Relaxed structures: Ba2Si3O8

Biaxial strain was applied to Ba2Si3O8 in the (001) plane. Positive strain is tensile. The atoms and the rest of the lattice relaxed, so that the only stress is the imposed one.

Ba2Si3O8 (P21), +1.5% biaxial strain in the (001) plane, other dimensions held, relaxed in r2SCAN (our DFT code):
{"group": "P2_1", "cell": {"a": 12.657, "b": 4.763, "c": 13.991, "beta": 93.54}, "sites": [["Ba", "2a", 0.1427, 0.1881, 0.4658], ["Ba", "2a", 0.144, 0.2015, 0.9683], ["Ba", "2a", 0.4178, 0.6931, 0.8887], ["Ba", "2a", 0.4193, 0.7463, 0.389], ["O", "2a", 0.0009, 0.0768, 0.284], ["O", "2a", 0.0071, 0.0772, 0.7852], ["O", "2a", 0.031, 0.6704, 0.4102], ["O", "2a", 0.0317, 0.6715, 0.9118], ["O", "2a", 0.1542, 0.2447, 0.1754], ["O", "2a", 0.1577, 0.235, 0.673], ["O", "2a", 0.2665, 0.7018, 0.5202], ["O", "2a", 0.2668, 0.7187, 0.0213], ["O", "2a", 0.2861, 0.2456, 0.8355], ["O", "2a", 0.2864, 0.1864, 0.3337], ["O", "2a", 0.3115, 0.8559, 0.7062], ["O", "2a", 0.3176, 0.5885, 0.2091], ["O", "2a", 0.3496, 0.0878, 0.1528], ["O", "2a", 0.3569, 0.3583, 0.6586], ["O", "2a", 0.468, 0.754, 0.5849], ["O", "2a", 0.4694, 0.6965, 0.0849], ["Si", "2a", 0.026, 0.2547, 0.1877], ["Si", "2a", 0.03, 0.2532, 0.6881], ["Si", "2a", 0.2754, 0.2668, 0.2238], ["Si", "2a", 0.2763, 0.1816, 0.7243], ["Si", "2a", 0.3492, 0.6805, 0.6113], ["Si", "2a", 0.3498, 0.759, 0.1113]]}

Ba2Si3O8 (P21), +1.5% biaxial strain in the (001) plane, other dimensions held, relaxed in PBEsol (our DFT code):
{"group": "P2_1", "cell": {"a": 12.607, "b": 4.738, "c": 13.927, "beta": 93.65}, "sites": [["Ba", "2a", 0.1428, 0.1853, 0.4658], ["Ba", "2a", 0.144, 0.1993, 0.9682], ["Ba", "2a", 0.4176, 0.6902, 0.8901], ["Ba", "2a", 0.4193, 0.7505, 0.3903], ["O", "2a", 0.0025, 0.0777, 0.2854], ["O", "2a", 0.0085, 0.0781, 0.7866], ["O", "2a", 0.032, 0.6659, 0.4119], ["O", "2a", 0.0324, 0.6673, 0.9136], ["O", "2a", 0.1551, 0.2448, 0.1731], ["O", "2a", 0.1583, 0.2355, 0.6708], ["O", "2a", 0.2668, 0.7055, 0.5194], ["O", "2a", 0.2669, 0.7202, 0.0204], ["O", "2a", 0.2854, 0.2502, 0.8368], ["O", "2a", 0.2856, 0.184, 0.3352], ["O", "2a", 0.3129, 0.8526, 0.7084], ["O", "2a", 0.3188, 0.5934, 0.2111], ["O", "2a", 0.353, 0.0923, 0.1527], ["O", "2a", 0.3596, 0.3553, 0.6579], ["O", "2a", 0.4702, 0.7564, 0.584], ["O", "2a", 0.4715, 0.6946, 0.0839], ["Si", "2a", 0.026, 0.2526, 0.1867], ["Si", "2a", 0.0298, 0.251, 0.6872], ["Si", "2a", 0.2765, 0.2674, 0.2244], ["Si", "2a", 0.2772, 0.1825, 0.7248], ["Si", "2a", 0.3506, 0.6819, 0.6111], ["Si", "2a", 0.3512, 0.7597, 0.1112]]}

Ba2Si3O8 (P21), +1.5% biaxial strain in the (001) plane, other dimensions held, relaxed in r2SCAN+D3(BJ)-ATM (our DFT code):
{"group": "P2_1", "cell": {"a": 12.607, "b": 4.742, "c": 13.958, "beta": 93.49}, "sites": [["Ba", "2a", 0.1429, 0.1904, 0.4661], ["Ba", "2a", 0.144, 0.2025, 0.9685], ["Ba", "2a", 0.4177, 0.6928, 0.8885], ["Ba", "2a", 0.4191, 0.7438, 0.3889], ["O", "2a", 0.0006, 0.5832, 0.7154], ["O", "2a", 0.0054, 0.0837, 0.7857], ["O", "2a", 0.0318, 0.6738, 0.4102], ["O", "2a", 0.0327, 0.6754, 0.9119], ["O", "2a", 0.1542, 0.2423, 0.1753], ["O", "2a", 0.1576, 0.2334, 0.673], ["O", "2a", 0.266, 0.6975, 0.5203], ["O", "2a", 0.2664, 0.719, 0.0213], ["O", "2a", 0.2864, 0.2426, 0.8359], ["O", "2a", 0.2867, 0.1868, 0.3341], ["O", "2a", 0.3106, 0.8499, 0.7067], ["O", "2a", 0.3168, 0.5913, 0.2096], ["O", "2a", 0.3505, 0.0902, 0.1525], ["O", "2a", 0.3577, 0.3525, 0.6583], ["O", "2a", 0.4681, 0.7523, 0.5851], ["O", "2a", 0.4697, 0.6949, 0.085], ["Si", "2a", 0.0257, 0.2581, 0.1876], ["Si", "2a", 0.0297, 0.2566, 0.688], ["Si", "2a", 0.2755, 0.2672, 0.224], ["Si", "2a", 0.2763, 0.1778, 0.7246], ["Si", "2a", 0.3491, 0.6764, 0.6113], ["Si", "2a", 0.3498, 0.7597, 0.1113]]}

Ba2Si3O8 (P21), +1.5% biaxial strain in the (001) plane, other dimensions held, relaxed in PBEsol+D3(BJ) (SIESTA):
{"group": "P2_1", "cell": {"a": 12.49, "b": 4.652, "c": 13.814, "beta": 93.4}, "sites": [["Ba", "2a", 0.1438, 0.1956, 0.4675], ["Ba", "2a", 0.1443, 0.2066, 0.9691], ["Ba", "2a", 0.4181, 0.6893, 0.8879], ["Ba", "2a", 0.4188, 0.7362, 0.3884], ["O", "2a", 0.0032, 0.6148, 0.2104], ["O", "2a", 0.0071, 0.6143, 0.7109], ["O", "2a", 0.0366, 0.688, 0.4129], ["O", "2a", 0.0374, 0.6914, 0.914], ["O", "2a", 0.1538, 0.2228, 0.1728], ["O", "2a", 0.1561, 0.2221, 0.6711], ["O", "2a", 0.2642, 0.6919, 0.5181], ["O", "2a", 0.2647, 0.7193, 0.0187], ["O", "2a", 0.2877, 0.2345, 0.8382], ["O", "2a", 0.2883, 0.1872, 0.3371], ["O", "2a", 0.3073, 0.8206, 0.7108], ["O", "2a", 0.3111, 0.6073, 0.2124], ["O", "2a", 0.3553, 0.1048, 0.1501], ["O", "2a", 0.3596, 0.3236, 0.6538], ["O", "2a", 0.4701, 0.7433, 0.5852], ["O", "2a", 0.4714, 0.6875, 0.0852], ["Si", "2a", 0.0243, 0.2701, 0.187], ["Si", "2a", 0.027, 0.2691, 0.6871], ["Si", "2a", 0.2754, 0.2676, 0.2249], ["Si", "2a", 0.2756, 0.1624, 0.7253], ["Si", "2a", 0.3488, 0.6625, 0.6106], ["Si", "2a", 0.3494, 0.7616, 0.1104]]}
